Orthorhombic MnCoPd3Ni3 from first principles

The starting structure is that of Ni3Fe (Pm-3m), with Fe replaced by equal parts of Mn and Co and half of the Ni replaced by Pd in one ordered arrangement.

We optimised the atoms and lattice with plane-wave PBE in VASP, keeping the symmetry. We then ran r2SCAN (VASP) on the result. For comparison we relaxed it with the machine-learned potential SevenNet-l3i5.

Computing times, on virtual CPUs of a shared server
Method | k-points | One run
PBE (VASP) | 9×9×5 | 2.9 min on 6 CPUs
r2SCAN (VASP) | 9×9×5 | 8.7 min on 12 CPUs
SevenNet-l3i5 | n/a | under 1 s on 1 CPU
One run is the wall time to compute the 8-atom cell from scratch, at fixed geometry with those k-points, plus any analysis of its bands, orbitals and charges, which differs between methods.

The density of states is a broadened average over interpolated bands, and can be 20% or more from the value at the Fermi level itself. The formation energy's elemental references include antiferromagnetic fcc Mn. The spins were started parallel, and another order may lie lower.

The crystal is orthorhombic, Pmm2 (No. 25), with a = 3.689 Å, b = 3.763 Å, c = 7.518 Å. Its sites are Mn 1a (0, 0, 0.009); Co 1a (0, 0, 0.489); Ni 1c (1/2, 0, 0.257), 1b (0, 1/2, 0.256), 1b (0, 1/2, 0.743); Pd 1d (1/2, 1/2, 0.009), 1d (1/2, 1/2, 0.491), 1c (1/2, 0, 0.746).

Property | PBE | SevenNet-l3i5 | r2SCAN
Formation energy (eV/atom) | −0.044 | −0.040 | n/a
Spin moment per atom (μB) | 1.09 | n/a | 1.16
Volume per atom (Å³) | 13.05 | 12.94 | n/a
Bulk modulus (GPa) | n/a | 158 | n/a
Density of states at E_F (states/eV per atom) | 1.10 | n/a | 0.66

It has no band gap in PBE, and the states at the Fermi level are mainly Ni d and Co d.

At 0 K, SevenNet-l3i5 finds it unstable, with imaginary vibration in a supercell of 32 atoms (down to 25i cm⁻¹).